Relaxed structures: YCuSi

One point defect at a time was put into YCuSi: Cu vacancy; Y vacancy; Y interstitial. The perfect cell has 24 atoms. Its lattice was held, and the atoms relaxed.

A neutral Cu vacancy in YCuSi (P63/mmc), 24-atom cell, relaxed in r2SCAN:
{"group": "P-6m2", "cell": {"a": 8.192, "c": 7.685}, "sites": [["Cu", "1d", "1/3", "2/3", 0.5], ["Cu", "3j", 0.1665, 0.333, 0], ["Cu", "3k", 0.334, 0.167, 0.5], ["Si", "1c", "1/3", "2/3", 0], ["Si", "1f", "2/3", "1/3", 0.5], ["Si", "3j", 0.3313, 0.1657, 0], ["Si", "3k", 0.1677, 0.3353, 0.5], ["Y", "2g", 0, 0, 0.2499], ["Y", "6n", 0.5023, 0.0046, 0.2463]]}

A neutral Cu vacancy in YCuSi (P63/mmc), 24-atom cell, relaxed in PBEsol:
{"group": "P-6m2", "cell": {"a": 8.172, "c": 7.476}, "sites": [["Cu", "1a", 0, 0, 0], ["Cu", "3j", 0.5003, 0.0006, 0], ["Cu", "3k", 0.1669, 0.3338, 0.5], ["Si", "1b", 0, 0, 0.5], ["Si", "1e", "2/3", "1/3", 0], ["Si", "3j", 0.1656, 0.3313, 0], ["Si", "3k", 0.0008, 0.5004, 0.5], ["Y", "2h", "1/3", "2/3", 0.2494], ["Y", "6n", 0.3378, 0.1689, 0.2531]]}

A neutral Cu vacancy in YCuSi (P63/mmc), 24-atom cell, relaxed in r2SCAN+D3(BJ)-ATM:
{"group": "P-6m2", "cell": {"a": 8.175, "c": 7.616}, "sites": [["Cu", "1e", "2/3", "1/3", 0], ["Cu", "3j", 0.1664, 0.3328, 0], ["Cu", "3k", 0.0004, 0.5002, 0.5], ["Si", "1a", 0, 0, 0], ["Si", "1f", "2/3", "1/3", 0.5], ["Si", "3j", 0.501, 0.002, 0], ["Si", "3k", 0.1673, 0.3346, 0.5], ["Y", "2h", "1/3", "2/3", 0.2501], ["Y", "6n", 0.3285, 0.1642, 0.2538]]}

A neutral Y vacancy in YCuSi (P63/mmc), 24-atom cell, relaxed in r2SCAN:
{"group": "P-3m1", "cell": {"a": 8.192, "c": 7.685}, "sites": [["Cu", "2d", "1/3", "2/3", 0.7458], ["Cu", "6i", 0.1651, 0.3301, 0.2433], ["Si", "2d", "1/3", "2/3", 0.2438], ["Si", "6i", 0.1668, 0.3336, 0.7489], ["Y", "1b", 0, 0, 0.5], ["Y", "3e", 0, 0.5, 0], ["Y", "3f", 0, 0.5, 0.5]]}

A neutral Y vacancy in YCuSi (P63/mmc), 24-atom cell, relaxed in PBEsol:
{"group": "P-3m1", "cell": {"a": 8.172, "c": 7.476}, "sites": [["Cu", "2d", "1/3", "2/3", 0.7484], ["Cu", "6i", 0.1652, 0.3303, 0.2414], ["Si", "2d", "1/3", "2/3", 0.2453], ["Si", "6i", 0.1661, 0.3321, 0.7511], ["Y", "1b", 0, 0, 0.5], ["Y", "3e", 0, 0.5, 0], ["Y", "3f", 0, 0.5, 0.5]]}

A neutral Y vacancy in YCuSi (P63/mmc), 24-atom cell, relaxed in r2SCAN+D3(BJ)-ATM:
{"group": "P-3m1", "cell": {"a": 8.175, "c": 7.616}, "sites": [["Cu", "2d", "1/3", "2/3", 0.2535], ["Cu", "6i", 0.165, 0.3299, 0.7578], ["Si", "2d", "1/3", "2/3", 0.7555], ["Si", "6i", 0.1665, 0.3331, 0.2501], ["Y", "1b", 0, 0, 0.5], ["Y", "3e", 0, 0.5, 0], ["Y", "3f", 0, 0.5, 0.5]]}

A neutral Y interstitial in YCuSi (P63/mmc), 24-atom cell, relaxed in r2SCAN:
{"group": "P3m1", "cell": {"a": 8.192, "c": 7.685}, "sites": [["Cu", "1a", 0, 0, 0.8865], ["Cu", "1b", "1/3", "2/3", 0.231], ["Cu", "3d", 0.3263, 0.1631, 0.2562], ["Cu", "3d", 0.5015, 0.003, 0.7499], ["Si", "1a", 0, 0, 0.1963], ["Si", "1b", "1/3", "2/3", 0.7543], ["Si", "3d", 0.3309, 0.1655, 0.7447], ["Si", "3d", 0.5042, 0.0083, 0.235], ["Y", "1a", 0, 0, 0.5507], ["Y", "1c", "2/3", "1/3", 0.4931], ["Y", "1c", "2/3", "1/3", 0.9907], ["Y", "3d", 0.1775, 0.3551, 0.9948], ["Y", "3d", 0.1934, 0.3868, 0.4853]]}

A neutral Y interstitial in YCuSi (P63/mmc), 24-atom cell, relaxed in PBEsol:
{"group": "P3m1", "cell": {"a": 8.172, "c": 7.476}, "sites": [["Cu", "1b", "1/3", "2/3", 0.7733], ["Cu", "1c", "2/3", "1/3", 0.1199], ["Cu", "3d", 0.1649, 0.3298, 0.2463], ["Cu", "3d", 0.341, 0.1705, 0.7432], ["Si", "1b", "1/3", "2/3", 0.2397], ["Si", "1c", "2/3", "1/3", 0.8104], ["Si", "3d", 0.1623, 0.3246, 0.7654], ["Si", "3d", 0.3372, 0.1686, 0.2567], ["Y", "1a", 0, 0, 0.0093], ["Y", "1a", 0, 0, 0.5067], ["Y", "1c", "2/3", "1/3", 0.4579], ["Y", "3d", 0.019, 0.5095, 0.0044], ["Y", "3d", 0.0538, 0.5269, 0.5116]]}

A neutral Y interstitial in YCuSi (P63/mmc), 24-atom cell, relaxed in r2SCAN+D3(BJ)-ATM:
{"group": "P3m1", "cell": {"a": 8.175, "c": 7.616}, "sites": [["Cu", "1b", "1/3", "2/3", 0.1142], ["Cu", "1c", "2/3", "1/3", 0.7697], ["Cu", "3d", 0.1702, 0.3404, 0.7438], ["Cu", "3d", 0.3302, 0.1651, 0.2497], ["Si", "1b", "1/3", "2/3", 0.8046], ["Si", "1c", "2/3", "1/3", 0.245], ["Si", "3d", 0.168, 0.3359, 0.2555], ["Si", "3d", 0.325, 0.1625, 0.7651], ["Y", "1a", 0, 0, 0.0092], ["Y", "1a", 0, 0, 0.5069], ["Y", "1b", "1/3", "2/3", 0.4506], ["Y", "3d", 0.5107, 0.0213, 0.0052], ["Y", "3d", 0.5263, 0.0526, 0.5141]]}
